Relaxed structures: RbKBr2

In RbKBr2, every Rb atom was replaced by Na or Cs. Each began in the structure of RbKBr2, and the atoms and the lattice relaxed within its symmetry.

RbKBr2 (Fm-3m), relaxed in r2SCAN (our DFT code):
{"group": "Fm-3m", "cell": {"a": 8.116}, "sites": [["Br", "8c", 0.25, 0.25, 0.25], ["K", "4b", 0, 0, 0.5], ["Rb", "4a", 0, 0, 0]]}

RbKBr2 (Fm-3m), relaxed in LDA (Quantum ESPRESSO):
{"group": "Fm-3m", "cell": {"a": 7.793}, "sites": [["Br", "8c", 0.25, 0.25, 0.25], ["K", "4b", 0, 0, 0.5], ["Rb", "4a", 0, 0, 0]]}

RbKBr2 (Fm-3m), relaxed in LAK (VASP):
{"group": "Fm-3m", "cell": {"a": 8.095}, "sites": [["Br", "8c", 0.25, 0.25, 0.25], ["K", "4b", 0, 0, 0.5], ["Rb", "4a", 0, 0, 0]]}

NaKBr2 (Fm-3m), unstable to distortion according to a learned potential, relaxed in r2SCAN (our DFT code):
{"group": "Fm-3m", "cell": {"a": 7.699}, "sites": [["Br", "8c", 0.25, 0.25, 0.25], ["K", "4b", 0, 0, 0.5], ["Na", "4a", 0, 0, 0]]}

NaKBr2 (Fm-3m), unstable to distortion according to a learned potential, relaxed in PBEsol (our DFT code):
{"group": "Fm-3m", "cell": {"a": 7.621}, "sites": [["Br", "8c", 0.25, 0.25, 0.25], ["K", "4b", 0, 0, 0.5], ["Na", "4a", 0, 0, 0]]}

NaKBr2 (Fm-3m), unstable to distortion according to a learned potential, relaxed in LAK (VASP):
{"group": "Fm-3m", "cell": {"a": 7.683}, "sites": [["Br", "8c", 0.25, 0.25, 0.25], ["K", "4b", 0, 0, 0.5], ["Na", "4a", 0, 0, 0]]}

NaKBr2 (Fm-3m), unstable to distortion according to a learned potential, relaxed in LDA (SIESTA):
{"group": "Fm-3m", "cell": {"a": 7.4}, "sites": [["Br", "8c", 0.25, 0.25, 0.25], ["K", "4b", 0, 0, 0.5], ["Na", "4a", 0, 0, 0]]}

CsKBr2 (Fm-3m), relaxed in PBEsol (our DFT code):
{"group": "Fm-3m", "cell": {"a": 8.231}, "sites": [["Br", "8c", 0.25, 0.25, 0.25], ["Cs", "4a", 0, 0, 0], ["K", "4b", 0, 0, 0.5]]}

CsKBr2 (Fm-3m), relaxed in LDA (Quantum ESPRESSO):
{"group": "Fm-3m", "cell": {"a": 8.006}, "sites": [["Br", "8c", 0.25, 0.25, 0.25], ["Cs", "4a", 0, 0, 0], ["K", "4b", 0, 0, 0.5]]}

CsKBr2 (Fm-3m), relaxed in LAK (VASP):
{"group": "Fm-3m", "cell": {"a": 8.363}, "sites": [["Br", "8c", 0.25, 0.25, 0.25], ["Cs", "4a", 0, 0, 0], ["K", "4b", 0, 0, 0.5]]}

CsKBr2 (Fm-3m), held on the lattice of RbKBr2, relaxed in r2SCAN (our DFT code):
{"group": "Fm-3m", "cell": {"a": 8.116}, "sites": [["Br", "8c", 0.25, 0.25, 0.25], ["Cs", "4a", 0, 0, 0], ["K", "4b", 0, 0, 0.5]]}

CsKBr2 (Fm-3m), held on the lattice of RbKBr2, relaxed in PBEsol (our DFT code):
{"group": "Fm-3m", "cell": {"a": 8.017}, "sites": [["Br", "8c", 0.25, 0.25, 0.25], ["Cs", "4a", 0, 0, 0], ["K", "4b", 0, 0, 0.5]]}

CsKBr2 (Fm-3m), held on the lattice of RbKBr2, relaxed in LAK (VASP):
{"group": "Fm-3m", "cell": {"a": 8.095}, "sites": [["Br", "8c", 0.25, 0.25, 0.25], ["Cs", "4a", 0, 0, 0], ["K", "4b", 0, 0, 0.5]]}

CsKBr2 (Fm-3m), held on the lattice of RbKBr2, relaxed in LDA (SIESTA):
{"group": "Fm-3m", "cell": {"a": 7.76}, "sites": [["Br", "8c", 0.25, 0.25, 0.25], ["Cs", "4a", 0, 0, 0], ["K", "4b", 0, 0, 0.5]]}
